Relaxed structures: CaH2O2

Sheets with different numbers of (0001) layers were taken from layered CaH2O2, stacked as in the bulk. Each sheet stands free in vacuum, and its atoms and in-plane lattice relaxed.

CaH2O2 (P-3m1), relaxed in PBEsol+D3(BJ) (GPAW):
{"group": "P-3m1", "cell": {"a": 3.535, "c": 4.652}, "sites": [["Ca", "1a", 0, 0, 0], ["H", "2d", "1/3", "2/3", 0.4556], ["O", "2d", "1/3", "2/3", 0.2454]]}

A sheet of CaH2O2 (P-3m1), 1 layer, relaxed in PBEsol+D3(BJ) (GPAW):
5
Lattice="3.5607 0 0 -1.7803 3.0836 0 0 0 17.2431" pbc="T T F"
H 0 2.056 6.52
O 0 2.056 7.49
Ca 0 0 8.622
O 1.78 1.028 9.753
H 1.78 1.028 10.723

A sheet of CaH2O2 (P-3m1), 2 layers, relaxed in PBEsol+D3(BJ) (GPAW):
10
Lattice="3.5471 0 0 -1.7736 3.0719 0 0 0 21.9997" pbc="T T F"
H 0 2.048 6.556
O 0 2.048 7.526
Ca 0 0 8.66
O 1.774 1.024 9.802
H 1.774 1.024 10.78
H 0 2.048 11.22
O 0 2.048 12.198
Ca 0 0 13.339
O 1.774 1.024 14.474
H 1.774 1.024 15.444

A sheet of CaH2O2 (P-3m1), 3 layers, relaxed in PBEsol+D3(BJ) (GPAW):
15
Lattice="3.5432 0 0 -1.7716 3.0685 0 0 0 26.7562" pbc="T T F"
H 0 2.046 6.611
O 0 2.046 7.58
Ca 0 0 8.716
O 1.772 1.023 9.858
H 1.772 1.023 10.836
H 0 2.046 11.261
O 0 2.046 12.239
Ca 0 0 13.378
O 1.772 1.023 14.517
H 1.772 1.023 15.495
H 0 2.046 15.92
O 0 2.046 16.898
Ca 0 0 18.04
O 1.772 1.023 19.176
H 1.772 1.023 20.145
